Orthorhombic Si3GeSn2 from first principles

The starting structure is that of Si (Fd-3m), with 1/3 of the Si replaced by Sn and 1/6 of the Si replaced by Ge in one ordered arrangement.

Method
The geometry is from PBE (GPAW, 550 eV cutoff) under symmetry constraints. Values from the machine-learned potential MACE-MPA-0 follow a separate relaxation.

Computing times, on virtual CPUs of a shared server
Method | k-points | One run
PBE (GPAW) | 7×7×7 | 6.5 min on 2 CPUs
MACE-MPA-0 | n/a | under 1 s on 1 CPU
One run is the wall time to compute the 6-atom cell from scratch, at fixed geometry with those k-points, plus any analysis of its bands, orbitals and charges, which differs between methods.

Structure
{"space_group": "Imm2 (No. 44)", "abc_angstrom": [4.159, 4.175, 17.815], "angles": [90, 90, 90], "sites": [["Si", "2b", 0, 0.5, 0.2554], ["Si", "2a", 0, 0, 0.8269], ["Si", "2b", 0.5, 0, 0.0803], ["Ge", "2a", 0, 0, 0.5055], ["Sn", "2a", 0, 0, 0.1678], ["Sn", "2b", 0.5, 0, 0.4142]]}

Properties
Property | PBE | MACE-MPA-0
Formation energy (eV/atom) | 0.127 | 0.127
Volume per atom (Å³) | 25.78 | 25.31
Bulk modulus (GPa) | n/a | 64
Highest TO phonon at Γ (cm⁻¹) | n/a | 367

It has no band gap in PBE.

Stability
At 0 K, PBE in the program VASP finds no imaginary vibration at the zone centre. In PBE it is unstable against its elements.